TiVGeSi3 (C222)

The starting structure is that of TiSi2 (Fddd), with 1/2 of the Ti replaced by V and 1/4 of the Si replaced by Ge in one ordered arrangement.

Method
The geometry is from PBEsol (420 eV cutoff) under symmetry constraints. Values from the machine-learned potential PET-OMat-S and r2SCAN follow a separate relaxation.

Computing times, on virtual CPUs of a shared Intel Xeon (Granite Rapids) server
Method | k-points | One run
PBEsol | 8×8×4 | 2.3 min on 1 CPU
r2SCAN | 8×8×4 | 88 s on 1 CPU
PET-OMat-S | n/a | under 1 s on 1 CPU
One run is the wall time to compute the 12-atom cell from scratch, at fixed geometry with those k-points, plus any analysis of its bands, orbitals and charges, which differs between methods.

The density of states is a broadened average over interpolated bands, and can be 20% or more from the value at the Fermi level itself.

Structure
data_TiVGeSi3
_symmetry_space_group_name_H-M 'C222'
_symmetry_Int_Tables_number 21
_cell_length_a 4.705
_cell_length_b 8.468
_cell_length_c 8.141
_cell_angle_alpha 90
_cell_angle_beta 90
_cell_angle_gamma 90
loop_
_atom_site_label
_atom_site_fract_x
_atom_site_fract_y
_atom_site_fract_z
Si1 0.25 0.75 0.0845
Si2 0 0.5 0.1611
Si3 0 0 0.3328
Ti1 0.25 0.25 0.247
V1 0 0.5 0.5
V2 0 0 0
Ge1 0.25 0.25 0.59

Stability
At 0 K, PET-OMat-S finds no imaginary vibration in a supercell of 48 atoms.

Properties
Formation energy (eV/atom): PBEsol gives −0.539, PET-OMat-S gives −0.438, r2SCAN gives −0.398
Volume per atom (Å³): PBEsol gives 13.51, PET-OMat-S gives 13.96, r2SCAN gives 13.67
Bulk modulus (GPa): PET-OMat-S gives 150
Density of states within 0.4 eV of E_F (states/eV per atom): PBEsol gives 0.37, r2SCAN gives 0.35

It has no band gap in PBEsol, and the states at the Fermi level are mainly V d and Ti d.